Sr2YInTe5 (Cmc21)

Sr2YInTe5 was derived from Ba2YInTe5 (Cmc21) by replacing Ba by Sr.

Structure relaxed by PBE in our DFT code. Also run on that structure: the hybrid HSE06@PBE (GPAW). Relaxed separately: the machine-learned potential PET-OMAD-S and r2SCAN (our DFT code).

Computing times, on virtual CPUs of a shared Intel Xeon (Granite Rapids) server
Method | k-points | One run
PBE (our DFT code) | 5×2×2 | 68 s on 2 CPUs
r2SCAN (our DFT code) | 5×2×2 | 1.8 min on 2 CPUs
HSE06@PBE (GPAW) | 3×1×1 | not given
PET-OMAD-S | n/a | under 1 s on 1 CPU
One run is the wall time to compute the 18-atom cell from scratch, at fixed geometry with those k-points, plus any analysis of its bands, orbitals and charges, which differs between methods.

Spin-orbit coupling is left out of the properties listed below, though the crystal holds Te.

Property | PBE | HSE06@PBE | PET-OMAD-S | r2SCAN
Band gap (eV) | 0.87 | 1.49 | n/a | 1.27
Formation energy (eV/atom) | −1.249 | n/a | −1.247 | −1.494
Volume per atom (Å³) | 34.90 | n/a | 32.81 | 34.77
Bulk modulus (GPa) | 30 | n/a | 33 | n/a
Harmonic-mean electron mass (m_e) | 0.202 | n/a | n/a | 0.248
Harmonic-mean hole mass (m_e) | 0.37 | n/a | n/a | 0.47

In PBE the gap is direct; the valence edge is mainly Te p; the conduction edge is mainly In s and Te p.

At 0 K, PBE finds no imaginary vibration at the zone centre.

{"space_group": "Cmc21 (No. 36)", "abc_angstrom": [4.475, 20.085, 13.98], "angles": [90, 90, 90], "sites": [["Y", "4a", 0, 0.2092, 0.5182], ["In", "4a", 0, 0.5569, 0.4364], ["Te", "4a", 0, 0.359, 0.4988], ["Te", "4a", 0, 0.2893, 0.1679], ["Te", "4a", 0, 0.6911, 0.36], ["Te", "4a", 0, 0.4958, 0.2603], ["Te", "4a", 0, 0.0499, 0.5594], ["Sr", "4a", 0, 0.1295, 0.8154], ["Sr", "4a", 0, 0.1186, 0.176]]}

Sr has 8 Te at 3.37 to 3.92 Å; Y has 6 Te at 3.02 to 3.25 Å; In has 4 Te at 2.75 to 2.90 Å.